Crystal record: In5GaAs4Sb2 (C222)

In5GaAs4Sb2 was modelled from In5GaP4Sb2 (C222; itself made from InP by substitution) by replacing P by As.

Method
The geometry is from r2SCAN (500 eV cutoff) under symmetry constraints. Values from the hybrid HSE06 and PBEsol follow a separate relaxation.

Computing times, on virtual CPUs of a shared AMD EPYC server
Method | k-points | One run
r2SCAN | 4×4×4 | 89 s on 1 CPU
PBEsol | 4×4×4 | 62 s on 1 CPU
r2SCAN+rVV10 | 4×4×4 | 35 s on 2 CPUs
HSE06 | 3×3×3 | 78 s on 2 CPUs
HISS | 3×3×3 | 81 s on 2 CPUs
One run is the wall time to compute the 12-atom cell from scratch, at fixed geometry with those k-points, plus any analysis of its bands, orbitals and charges, which differs between methods. Semilocal runs correct the energies, forces and stresses of HSE06 and HISS for a coarse k-mesh, and a single run's time leaves them out.

Spin-orbit coupling is left out of the properties listed below, though the crystal holds Sb. The HSE06 k-mesh is coarse, which can put its gap about 0.1 eV off.

Structure
The crystal is orthorhombic (C222). Its primitive cell in POSCAR format:
In5GaAs4Sb2
1.0
-9.2763 0 3.0927
9.2763 0 3.0927
0 6.1897 0
As Ga In Sb
4 1 5 2
Direct
0.8357 0.6856 0.7372
0.3144 0.1643 0.2628
0.6856 0.8357 0.2628
0.1643 0.3144 0.7372
0 0 0.5
0.8446 0.1554 0
0.342 0.658 0.5
0.5 0.5 0
0.658 0.342 0.5
0.1554 0.8446 0
0.5 0 0.7556
0 0.5 0.2444

Properties
Property | Method and value
Band gap (eV) | r2SCAN gives 0.00, HSE06 gives 0.24, PBEsol gives 0.00
Formation energy (eV/atom) | r2SCAN gives −0.317, HSE06 gives −0.298, PBEsol gives −0.143
Volume per atom (Å³) | r2SCAN gives 29.60, HSE06 gives 29.48, PBEsol gives 29.23
Bulk modulus (GPa) | PBEsol gives 52

It has no band gap in r2SCAN. The hybrid HISS in a DFT program disagrees on the band gap, giving 0.62 eV.

Stability
At 0 K, r2SCAN finds no imaginary vibration at the zone centre.